Relaxed structures: Cd2ZnS2Se

In Cd2ZnS2Se, one Se atom in 4 (next to 4 Cd) was replaced by P, Te or I. All runs used one cell of 24 atoms, in which the atoms and the lattice relaxed.

Cd2ZnS2Se (R3), relaxed in r2SCAN:
{"group": "R3", "cell": {"a": 7.074, "c": 20.231}, "sites": [["Cd", "3a", 0, 0, 0.498], ["Cd", "9b", 0.0142, 0.677, 0.0041], ["S", "3a", 0, 0, 0.2858], ["S", "9b", 0.022, 0.684, 0.7961], ["Se", "3a", 0, 0, 0.627], ["Se", "3a", 0, 0, 0.9478], ["Zn", "3a", 0, 0, 0.1687], ["Zn", "3a", 0, 0, 0.8262]]}

Cd2ZnS2Se (R3), relaxed in PBEsol:
{"group": "R3", "cell": {"a": 7.016, "c": 20.066}, "sites": [["Cd", "3a", 0, 0, 0.498], ["Cd", "9b", 0.0147, 0.6773, 0.0042], ["S", "3a", 0, 0, 0.2859], ["S", "9b", 0.0212, 0.683, 0.7961], ["Se", "3a", 0, 0, 0.6272], ["Se", "3a", 0, 0, 0.9478], ["Zn", "3a", 0, 0, 0.1686], ["Zn", "3a", 0, 0, 0.8257]]}

Cd2ZnS2Se (R3), relaxed in HSE06:
{"group": "R3", "cell": {"a": 7.106, "c": 20.256}, "sites": [["Cd", "3a", 0, 0, 0.4981], ["Cd", "9b", 0.0134, 0.676, 0.0037], ["S", "3a", 0, 0, 0.2865], ["S", "9b", 0.02, 0.6822, 0.7958], ["Se", "3a", 0, 0, 0.6271], ["Se", "3a", 0, 0, 0.9488], ["Zn", "3a", 0, 0, 0.1685], ["Zn", "3a", 0, 0, 0.8265]]}

Cd2ZnS2Se (R3), relaxed in HISS+SOC:
{"group": "R3", "cell": {"a": 7.059, "c": 20.145}, "sites": [["Cd", "3a", 0, 0, 0.4981], ["Cd", "9b", 0.0135, 0.6761, 0.0038], ["S", "3a", 0, 0, 0.2864], ["S", "9b", 0.0202, 0.6824, 0.7958], ["Se", "3a", 0, 0, 0.627], ["Se", "3a", 0, 0, 0.9487], ["Zn", "3a", 0, 0, 0.1686], ["Zn", "3a", 0, 0, 0.8265]]}

P substituting for Se (next to 4 Cd) in Cd2ZnS2Se (R3), 1 in 4, relaxed in r2SCAN:
24
Lattice="3.511 6.0812 0 3.511 -6.0812 0 -3.511 2.0271 -13.5517" pbc="T T T"
Se 0 0 -12.724
S 0 4.054 -12.574
Se 3.511 2.027 -12.487
Zn 0 4.054 -10.205
Cd 0 0 -10.114
Zn 3.511 2.027 -10.032
S 1.265 -2.134 -9.394
S 1.215 2.163 -9.394
S 1.031 6.052 -9.394
Cd 1.124 -2.049 -6.848
Cd 1.213 1.998 -6.848
Cd 1.174 6.132 -6.848
P 3.511 2.027 -5.911
S 0 0 -5.829
Se 3.511 -2.027 -5.738
Zn 0 0 -3.429
Cd 3.511 2.027 -3.431
Zn 3.511 -2.027 -3.249
S 1.219 -1.887 -2.625
S 4.778 -0.113 -2.625
S 1.024 1.999 -2.625
Cd 4.702 0.086 -0.098
Cd 1.234 1.966 -0.098
Cd 4.597 4.029 -0.098

P substituting for Se (next to 4 Cd) in Cd2ZnS2Se (R3), 1 in 4, relaxed in PBEsol:
24
Lattice="3.4811 6.0295 0 3.4811 -6.0295 0 -3.4811 2.0098 -13.4423" pbc="T T T"
Se 0 0 -12.622
S 0 4.02 -12.475
Se 3.481 2.01 -12.384
Zn 0 4.02 -10.121
Cd 0 0 -10.031
Zn 3.481 2.01 -9.94
S 1.253 -2.11 -9.315
S 1.201 2.14 -9.315
S 1.028 5.999 -9.315
Cd 1.114 -2.03 -6.793
Cd 1.201 1.98 -6.793
Cd 1.166 6.079 -6.793
P 3.481 2.01 -5.864
S 0 0 -5.785
Se 3.481 -2.01 -5.692
Zn 0 0 -3.406
Cd 3.481 2.01 -3.405
Zn 3.481 -2.01 -3.219
S 1.204 -1.877 -2.604
S 4.735 -0.104 -2.604
S 1.024 1.981 -2.604
Cd 4.663 0.087 -0.102
Cd 1.225 1.948 -0.102
Cd 4.556 3.995 -0.102

P substituting for Se (next to 4 Cd) in Cd2ZnS2Se (R3), 1 in 4, relaxed in HSE06:
24
Lattice="3.5255 6.1064 0 3.5255 -6.1064 0 -3.5255 2.0355 -13.5776" pbc="T T T"
Se 0 0 -12.752
S 0 4.071 -12.613
Se 3.526 2.035 -12.53
Zn 0 4.071 -10.224
Cd 0 0 -10.141
Zn 3.526 2.035 -10.059
S 1.262 -2.132 -9.41
S 1.216 2.159 -9.41
S 1.048 6.08 -9.41
Cd 1.128 -2.056 -6.862
Cd 1.216 2.005 -6.862
Cd 1.181 6.157 -6.862
S 0 0 -5.853
P 3.526 2.035 -5.919
Se 3.526 -2.035 -5.763
Zn 0 0 -3.425
Cd 3.526 2.035 -3.431
Zn 3.526 -2.035 -3.25
S 1.219 -1.907 -2.624
S 4.79 -0.102 -2.624
S 1.042 2.009 -2.624
Cd 4.718 0.082 -0.089
Cd 1.237 1.98 -0.089
Cd 4.622 4.045 -0.089

Te substituting for Se (next to 4 Cd) in Cd2ZnS2Se (R3), 1 in 4, relaxed in r2SCAN:
24
Lattice="3.5574 6.1615 0 3.5574 -6.1615 0 -3.5574 2.0538 -13.5652" pbc="T T T"
Se 0 0 -12.772
S 0 4.108 -12.631
Se 3.557 2.054 -12.477
Zn 0 4.108 -10.262
Cd 0 0 -10.166
Zn 3.557 2.054 -10.008
S 1.293 -2.143 -9.45
S 1.21 2.191 -9.45
S 1.055 6.114 -9.45
Cd 1.278 -1.857 -6.918
Cd 0.969 2.035 -6.918
Cd 1.311 5.983 -6.918
Te 3.557 2.054 -5.995
S 0 0 -5.798
Se 3.557 -2.054 -5.693
Zn 0 0 -3.415
Zn 3.557 -2.054 -3.217
Cd 3.557 2.054 -3.239
S 1.238 -1.901 -2.601
S 4.849 -0.122 -2.601
S 1.027 2.023 -2.601
Cd 4.781 0.079 -0.064
Cd 1.235 1.982 -0.064
Cd 4.656 4.101 -0.064

Te substituting for Se (next to 4 Cd) in Cd2ZnS2Se (R3), 1 in 4, relaxed in PBEsol:
24
Lattice="3.5275 6.1098 0 3.5275 -6.1098 0 -3.5275 2.0366 -13.4518" pbc="T T T"
Se 0 0 -12.67
S 0 4.073 -12.527
Se 3.528 2.037 -12.368
Zn 0 4.073 -10.175
Cd 0 0 -10.082
Zn 3.528 2.037 -9.909
S 1.28 -2.12 -9.37
S 1.196 2.168 -9.37
S 1.052 6.061 -9.37
Cd 1.267 -1.838 -6.863
Cd 0.959 2.017 -6.863
Cd 1.302 5.932 -6.863
Te 3.528 2.037 -5.951
S 0 0 -5.751
Se 3.528 -2.037 -5.643
Zn 0 0 -3.385
Zn 3.528 -2.037 -3.179
Cd 3.528 2.037 -3.216
S 1.223 -1.891 -2.58
S 4.806 -0.114 -2.58
S 1.026 2.004 -2.58
Cd 4.742 0.082 -0.066
Cd 1.227 1.962 -0.066
Cd 4.613 4.066 -0.066

Te substituting for Se (next to 4 Cd) in Cd2ZnS2Se (R3), 1 in 4, relaxed in HSE06:
24
Lattice="3.5732 6.189 0 3.5732 -6.189 0 -3.5732 2.063 -13.5811" pbc="T T T"
Se 0 0 -12.787
S 0 4.126 -12.658
Se 3.573 2.063 -12.513
Zn 0 4.126 -10.269
Cd 0 0 -10.179
Zn 3.573 2.063 -10.027
S 1.29 -2.142 -9.456
S 1.21 2.188 -9.456
S 1.073 6.143 -9.456
Cd 1.276 -1.874 -6.918
Cd 0.985 2.042 -6.918
Cd 1.312 6.021 -6.918
Te 3.573 2.063 -5.999
S 0 0 -5.822
Se 3.573 -2.063 -5.722
Zn 0 0 -3.416
Zn 3.573 -2.063 -3.228
Cd 3.573 2.063 -3.243
S 1.238 -1.923 -2.599
S 4.862 -0.111 -2.599
S 1.046 2.033 -2.599
Cd 4.796 0.075 -0.056
Cd 1.24 1.998 -0.056
Cd 4.683 4.116 -0.056

Te substituting for Se (next to 4 Cd) in Cd2ZnS2Se (R3), 1 in 4, relaxed in HISS+SOC:
24
Lattice="3.5499 6.1486 0 3.5499 -6.1486 0 -3.5499 2.0495 -13.508" pbc="T T T"
Se 0 0 -12.715
S 0 4.099 -12.589
Se 3.55 2.05 -12.445
Zn 0 4.099 -10.215
Cd 0 0 -10.122
Zn 3.55 2.05 -9.977
S 1.282 -2.13 -9.405
S 1.204 2.176 -9.405
S 1.064 6.103 -9.405
Cd 1.268 -1.862 -6.882
Cd 0.979 2.029 -6.882
Cd 1.304 5.982 -6.882
Te 3.55 2.05 -5.962
S 0 0 -5.79
Se 3.55 -2.05 -5.691
Zn 0 0 -3.4
Zn 3.55 -2.05 -3.213
Cd 3.55 2.05 -3.221
S 1.231 -1.908 -2.585
S 4.832 -0.112 -2.585
S 1.037 2.02 -2.585
Cd 4.765 0.074 -0.057
Cd 1.231 1.985 -0.057
Cd 4.653 4.089 -0.057

I substituting for Se (next to 4 Cd) in Cd2ZnS2Se (R3), 1 in 4, relaxed in r2SCAN:
24
Lattice="3.574 6.1904 0 3.574 -6.1904 0 -3.574 2.0635 -13.6568" pbc="T T T"
Se 0 0 -12.838
S 0 4.127 -12.729
Se 3.574 2.063 -12.594
Zn 0 4.127 -10.358
Cd 0 0 -10.217
Zn 3.574 2.063 -10.125
S 1.302 -2.186 -9.531
S 1.242 2.221 -9.531
S 1.03 6.155 -9.531
Cd 1.359 -1.726 -7.062
Cd 0.816 2.04 -7.062
Cd 1.399 5.877 -7.062
I 3.574 2.063 -5.973
S 0 0 -5.821
Se 3.574 -2.063 -5.733
Zn 0 0 -3.383
Zn 3.574 -2.063 -3.195
Cd 3.574 2.063 -2.979
S 1.256 -1.9 -2.63
S 4.875 -0.138 -2.63
S 1.017 2.038 -2.63
Cd 4.793 0.069 -0.063
Cd 1.237 2.005 -0.063
Cd 4.692 4.116 -0.063

I substituting for Se (next to 4 Cd) in Cd2ZnS2Se (R3), 1 in 4, relaxed in PBEsol:
24
Lattice="3.5439 6.1382 0 3.5439 -6.1382 0 -3.5439 2.0461 -13.5369" pbc="T T T"
Se 0 0 -12.735
S 0 4.092 -12.616
Se 3.544 2.046 -12.48
Zn 0 4.092 -10.26
Cd 0 0 -10.134
Zn 3.544 2.046 -10.022
S 1.286 -2.156 -9.448
S 1.225 2.192 -9.448
S 1.033 6.103 -9.448
Cd 1.343 -1.723 -6.996
Cd 0.82 2.025 -6.996
Cd 1.38 5.836 -6.996
I 3.544 2.046 -5.924
S 0 0 -5.776
Se 3.544 -2.046 -5.676
Zn 0 0 -3.357
Zn 3.544 -2.046 -3.152
Cd 3.544 2.046 -2.968
S 1.239 -1.89 -2.609
S 4.831 -0.128 -2.609
S 1.017 2.018 -2.609
Cd 4.753 0.074 -0.065
Cd 1.231 1.985 -0.065
Cd 4.648 4.079 -0.065

I substituting for Se (next to 4 Cd) in Cd2ZnS2Se (R3), 1 in 4, relaxed in HSE06:
24
Lattice="3.5914 6.2204 0 3.5914 -6.2204 0 -3.5914 2.0735 -13.6896" pbc="T T T"
Se 0 0 -12.877
S 0 4.147 -12.769
Se 3.591 2.073 -12.639
Zn 0 4.147 -10.377
Cd 0 0 -10.256
Zn 3.591 2.073 -10.151
S 1.299 -2.178 -9.546
S 1.237 2.214 -9.546
S 1.056 6.185 -9.546
Cd 1.362 -1.743 -7.072
Cd 0.829 2.051 -7.072
Cd 1.401 5.913 -7.072
I 3.591 2.073 -5.995
S 0 0 -5.86
Se 3.591 -2.073 -5.765
Zn 0 0 -3.386
Zn 3.591 -2.073 -3.199
Cd 3.591 2.073 -3.001
S 1.253 -1.926 -2.628
S 4.888 -0.122 -2.628
S 1.041 2.048 -2.628
Cd 4.813 0.068 -0.053
Cd 1.243 2.018 -0.053
Cd 4.717 4.135 -0.053
